Relaxed structures: AlBAs2

One point defect at a time was put into AlBAs2: Al-on-B antisite (site 1 of 3); As vacancy (site 1 of 6); H interstitial. The perfect cell has 24 atoms. Its lattice was held, and the atoms relaxed.

AlBAs2 (P1), relaxed in r2SCAN+D4:
24
Lattice="-0.0035 -7.2999 -0.0005 -2.2545 3.6493 6.1179 -7.3983 1.821 -5.9418" pbc="T T T"
B -5.244 -5.477 -3.103
B -5.242 -1.827 -3.103
Al -8.532 -0.005 -2.865
Al -8.531 3.645 -2.864
As -3.238 -5.477 -2.391
As -3.236 -1.827 -2.391
As -6.13 -3.653 -2.32
As -6.128 -0.003 -2.319
B -0.01 -3.65 0.005
Al -3.237 -1.827 0.05
B -0.009 0 0.006
Al -6.417 -3.654 0.096
Al -6.416 -0.004 0.096
Al -3.235 1.823 0.05
As -0.938 -5.475 0.659
As -0.936 -1.825 0.659
As -7.713 -1.829 0.911
As -7.711 1.821 0.911
As -4.28 -3.652 1.153
As -4.279 -0.002 1.153
B -4.403 -0.002 3.222
B -4.402 3.648 3.222
As -2.416 -3.651 4.018
As -2.415 -0.001 4.018

A neutral Al-on-B antisite (site 1 of 3) in AlBAs2 (P1), 24-atom cell, relaxed in r2SCAN:
24
Lattice="-0.0026 -7.3291 -0.0036 -2.2643 3.6667 6.142 -7.4168 1.8267 -5.9583" pbc="T T T"
B -7.423 1.817 -5.937
B -5.252 -5.497 -3.109
B -5.198 -1.829 -3.032
Al -8.549 3.656 -2.863
As -3.242 -5.502 -2.415
As -3.208 -1.84 -2.367
As -6.135 -3.667 -2.305
As -6.151 0.008 -2.331
Al -0.036 -3.664 -0.002
Al -3.288 1.782 0.038
Al -6.352 -3.622 0.128
Al -3.253 -1.805 0.063
Al -6.496 -0.008 0.065
As -1.024 -5.681 0.713
As -1.013 -1.656 0.721
As -7.744 -1.836 0.926
As -7.527 1.869 1.039
As -4.401 -0.024 1.086
As -4.204 -3.666 1.173
Al -1.141 -1.837 3.086
B -4.47 -0.005 3.139
B -4.397 3.661 3.243
As -2.48 -0.004 3.797
As -2.411 -3.668 4.049

A neutral Al-on-B antisite (site 1 of 3) in AlBAs2 (P1), 24-atom cell, relaxed in PBEsol:
24
Lattice="-0.0001 -7.2863 -0.0031 -2.2678 3.6457 6.1339 -7.3838 1.819 -5.9358" pbc="T T T"
B -7.383 1.801 -5.907
B -5.22 -5.46 -3.111
B -5.171 -1.814 -3.032
Al -8.524 -0.016 -2.848
Al -8.514 3.641 -2.835
As -3.226 -5.47 -2.412
As -3.195 -1.828 -2.363
As -6.086 -3.641 -2.308
As -6.106 0.013 -2.34
Al -0.048 -3.645 -0.002
Al -6.493 0.009 0.048
Al -3.29 1.755 0.039
Al -6.291 -3.581 0.13
Al -3.261 -1.79 0.064
As -1.021 -5.666 0.718
As -1.021 -1.639 0.723
As -7.719 -1.82 0.93
As -7.505 1.885 1.042
As -4.418 -0.029 1.11
As -4.158 -3.653 1.214
B -4.471 -0.005 3.152
B -4.39 3.639 3.268
As -2.492 -0.007 3.789
As -2.417 -3.65 4.071

A neutral Al-on-B antisite (site 1 of 3) in AlBAs2 (P1), 24-atom cell, relaxed in r2SCAN+D4:
24
Lattice="-0.0035 -7.2999 -0.0005 -2.2545 3.6493 6.1179 -7.3983 1.821 -5.9418" pbc="T T T"
B -7.403 1.81 -5.92
B -5.239 -5.474 -3.1
B -5.185 -1.82 -3.024
Al -8.533 -0.011 -2.864
Al -8.524 3.642 -2.856
As -3.235 -5.478 -2.406
As -3.202 -1.831 -2.36
As -6.118 -3.652 -2.3
As -6.134 0.009 -2.328
Al -0.037 -3.65 0
Al -3.278 1.772 0.035
Al -6.329 -3.607 0.124
Al -3.244 -1.799 0.061
Al -6.479 -0.007 0.058
As -1.022 -5.66 0.714
As -1.011 -1.65 0.72
As -7.721 -1.83 0.917
As -7.505 1.863 1.029
As -4.391 -0.025 1.081
As -4.189 -3.654 1.172
B -4.457 -0.007 3.128
B -4.383 3.644 3.232
As -2.473 -0.006 3.782
As -2.403 -3.655 4.037

A neutral As vacancy (site 1 of 6) in AlBAs2 (P1), 24-atom cell, relaxed in r2SCAN:
23
Lattice="-0.0026 -7.3291 -0.0036 -2.2643 3.6667 6.142 -7.4168 1.8267 -5.9583" pbc="T T T"
B -5.313 -5.503 -3.109
B -5.255 -1.842 -3.023
Al -8.574 3.669 -2.802
As -3.294 -5.506 -2.394
As -6.291 -0.014 -2.421
As -6.171 -3.671 -2.296
As -3.188 -1.832 -2.249
Al -6.444 -3.654 0.121
B -9.621 -1.498 0.06
Al -6.426 -0.041 0.057
B -9.557 1.503 0.081
Al -3.339 1.851 0.061
Al -2.749 -1.832 0.364
As -1.021 -5.473 0.691
As -7.81 -1.836 0.917
As -7.719 1.803 0.962
As -4.279 -3.587 1.172
As -4.253 -0.063 1.15
Al -1.284 -1.838 2.678
B -4.452 0.01 3.238
B -4.453 3.655 3.249
As -2.47 -3.618 4.028
As -2.441 -0.04 4.036

A neutral As vacancy (site 1 of 6) in AlBAs2 (P1), 24-atom cell, relaxed in PBEsol:
23
Lattice="-0.0001 -7.2863 -0.0031 -2.2678 3.6457 6.1339 -7.3838 1.819 -5.9358" pbc="T T T"
B -5.29 -5.473 -3.104
B -5.224 -1.833 -3.013
As -3.282 -5.471 -2.398
As -6.247 -0.017 -2.406
As -6.133 -3.651 -2.293
As -3.168 -1.818 -2.264
Al -6.407 -3.628 0.128
Al -6.401 -0.057 0.073
B -9.547 1.519 0.118
Al -3.367 1.853 0.059
Al -2.643 -1.799 0.328
As -1.041 -5.436 0.692
As -7.82 -1.84 0.931
As -7.7 1.793 0.982
As -4.239 -3.513 1.179
As -4.219 -0.085 1.164
Al -1.268 -1.831 2.679
B -4.441 0.003 3.24
Al -1.169 1.835 3.155
B -4.448 3.646 3.243
As -2.49 -3.594 4.039
As -2.453 -0.043 4.051
B -2.257 -3.344 6.036

A neutral As vacancy (site 1 of 6) in AlBAs2 (P1), 24-atom cell, relaxed in r2SCAN+D4:
23
Lattice="-0.0035 -7.2999 -0.0005 -2.2545 3.6493 6.1179 -7.3983 1.821 -5.9418" pbc="T T T"
B -5.301 -5.481 -3.099
B -5.241 -1.834 -3.012
Al -8.552 3.655 -2.796
As -3.288 -5.483 -2.387
As -6.275 -0.014 -2.414
As -6.155 -3.657 -2.29
As -3.178 -1.822 -2.243
Al -6.422 -3.641 0.12
B -9.607 -1.508 0.063
Al -6.409 -0.046 0.054
B -9.537 1.507 0.083
Al -3.332 1.844 0.057
Al -2.722 -1.821 0.353
As -1.023 -5.451 0.693
As -7.794 -1.834 0.911
As -7.697 1.795 0.956
As -4.239 -0.067 1.141
As -4.26 -3.566 1.164
Al -1.272 -1.834 2.665
B -4.438 0.007 3.224
B -4.438 3.642 3.232
As -2.464 -3.605 4.015
As -2.433 -0.042 4.023

A neutral H interstitial in AlBAs2 (P1), 24-atom cell, relaxed in r2SCAN:
25
Lattice="-0.0026 -7.3291 -0.0036 -2.2643 3.6667 6.142 -7.4168 1.8267 -5.9583" pbc="T T T"
H -7.777 -1.837 -3.257
B -5.231 -5.489 -3.041
B -5.212 -1.852 -3.024
Al -8.442 -3.393 -2.859
Al -8.427 -0.272 -2.854
As -3.244 -5.477 -2.319
As -3.23 -1.861 -2.313
As -6.089 -3.686 -2.236
As -6.065 0.009 -2.24
Al -3.248 -1.846 0.136
B -0.064 0.005 0.123
Al -3.258 1.844 0.135
Al -6.43 0.003 0.168
B -9.669 1.833 0.178
Al -6.432 3.654 0.181
As -0.95 -5.475 0.702
As -0.94 -1.852 0.708
As -7.756 -1.832 0.985
As -7.739 1.824 1.005
As -4.29 -0.005 1.232
As -4.307 -3.663 1.274
B -4.342 0.002 3.306
B -4.483 3.666 3.36
As -2.32 -0.004 4.029
As -2.594 -3.657 4.217

A neutral H interstitial in AlBAs2 (P1), 24-atom cell, relaxed in PBEsol:
25
Lattice="-0.0001 -7.2863 -0.0031 -2.2678 3.6457 6.1339 -7.3838 1.819 -5.9358" pbc="T T T"
B -7.38 -1.821 -5.929
H -7.711 -1.825 -3.243
B -5.197 -5.454 -3.046
B -5.193 -1.84 -3.025
Al -8.423 -3.384 -2.83
Al -8.405 -0.255 -2.823
As -3.228 -5.44 -2.319
As -3.22 -1.852 -2.312
As -6.05 -3.666 -2.245
As -6.022 0.014 -2.249
Al -3.247 -1.834 0.134
B -0.069 0.005 0.13
Al -3.261 1.836 0.131
Al -6.396 0.009 0.158
Al -6.398 3.632 0.172
As -0.946 -5.441 0.702
As -0.937 -1.842 0.71
As -7.738 -1.819 0.986
As -7.729 1.816 1.013
As -4.293 -3.64 1.309
As -4.278 -0.004 1.265
B -4.337 0.004 3.327
B -4.481 3.646 3.38
As -2.326 -0.002 4.041
As -2.595 -3.635 4.225

A neutral H interstitial in AlBAs2 (P1), 24-atom cell, relaxed in r2SCAN+D4:
25
Lattice="-0.0035 -7.2999 -0.0005 -2.2545 3.6493 6.1179 -7.3983 1.821 -5.9418" pbc="T T T"
H -7.748 -1.829 -3.244
B -5.217 -5.466 -3.033
B -5.199 -1.844 -3.016
Al -8.422 -3.381 -2.849
Al -8.404 -0.271 -2.845
As -3.237 -5.453 -2.311
As -3.223 -1.853 -2.306
As -6.072 -3.671 -2.231
As -6.046 0.012 -2.237
Al -3.24 -1.84 0.133
B -0.065 0.003 0.123
Al -3.25 1.837 0.13
Al -6.409 0.003 0.161
B -9.642 1.822 0.173
Al -6.411 3.638 0.173
As -0.949 -5.452 0.702
As -0.938 -1.845 0.707
As -7.735 -1.826 0.975
As -7.718 1.816 0.996
As -4.277 -0.005 1.227
As -4.296 -3.649 1.272
B -4.327 -0.001 3.295
B -4.47 3.649 3.348
As -2.31 -0.005 4.013
As -2.587 -3.645 4.202
